Computed properties of Na10AsPO8Te2 (P-4m2)

This crystal was built from Ag5PO4Te (P4/nmm) by replacing Ag by Na, then replacing 50% of the P by As in an ordered pattern.

Structure relaxed by HSE06 in our DFT code. Relaxed separately: r2SCAN (our DFT code) and the machine-learned potential MACE-MPA-0+D3(BJ).

Computing times, on virtual CPUs of a shared AMD EPYC server
Method | k-points | One run
HSE06 (our DFT code) | 3×3×3 | 80 s on 2 CPUs
r2SCAN (our DFT code) | 3×3×3 | 57 s on 1 CPU
mBJ (VASP) | 3×3×3 | not given
TASK (VASP) | 3×3×3 | not given
HISS (our DFT code) | 2×2×2 | 44 s on 2 CPUs
MACE-MPA-0+D3(BJ) | n/a | under 1 s on 1 CPU
One run is the wall time to compute the 22-atom cell from scratch, at fixed geometry with those k-points, plus any analysis of its bands, orbitals and charges, which differs between methods. Semilocal runs correct the energies, forces and stresses of HISS (our DFT code) for a coarse k-mesh, and a single run's time leaves them out.

Spin-orbit coupling is left out of the properties listed below, though the crystal holds Te. The formation energy's elemental references include orthorhombic P.

Band gap (eV): HSE06 gives 3.47, r2SCAN gives 3.05
Formation energy (eV/atom): HSE06 gives −1.724, r2SCAN gives −1.814, MACE-MPA-0+D3(BJ) gives −1.786
Volume per atom (Å³): HSE06 gives 19.60, r2SCAN gives 19.43, MACE-MPA-0+D3(BJ) gives 19.05
Bulk modulus (GPa): MACE-MPA-0+D3(BJ) gives 35
Harmonic-mean electron mass (m_e): HSE06 gives 0.361, r2SCAN gives 0.363

In HSE06 the gap is indirect. mBJ in the program VASP disagrees on the band gap, giving 5.45 eV. TASK in the program VASP disagrees on the band gap, giving 5.12 eV.

At 0 K, PBEsol in our DFT code finds no imaginary vibration at the zone centre, though MACE-MPA-0+D3(BJ) finds it unstable, with imaginary vibration at the zone centre (down to 28i cm⁻¹).

Tetragonal, P-4m2 (No. 115), with a = 7.370 Å, c = 7.939 Å
O 4k (0.327, 1/2, 0.111), 4j (0, 0.189, 0.120)
As 1a (0, 0, 0)
P 1b (1/2, 1/2, 0)
Na 2g (0, 1/2, 0.028), 8l (0.239, 0.270, 0.277)
Te 2g (1/2, 0, 0.447)